Relaxed structures: CoCuAl

In CoCuAl, every Co atom was replaced by Ni, Ru, Rh or Ir. Each began in the structure of CoCuAl, and the atoms and the lattice relaxed within its symmetry.

IrCuAl (Fmmm), held on the lattice of CoCuAl, relaxed in PBEsol (VASP):
{"group": "Fmmm", "cell": {"a": 4.596, "b": 7.74, "c": 8.36}, "sites": [["Al", "8i", 0, 0, 0.3491], ["Cu", "8f", 0.25, 0.25, 0.25], ["Ir", "8h", 0, 0.1584, 0]]}
